Relaxed structures: TaS2

Sheets with different numbers of (0001) layers were taken from layered TaS2, stacked as in the bulk. Each sheet stands free in vacuum, and its atoms and in-plane lattice relaxed.

A sheet of TaS2 (R3m), 3 layers, relaxed in PBE+D3(BJ) (VASP):
9
Lattice="3.3039 0 0 -1.6519 2.8612 0 0 0 28.042" pbc="T T F"
S 0 1.907 6.479
Ta 0 0 8.051
S 0 1.907 9.615
S 0 0 12.455
Ta 1.652 0.954 14.019
S 0 0 15.587
S 1.652 0.954 18.425
Ta 0 1.907 19.987
S 1.652 0.954 21.563
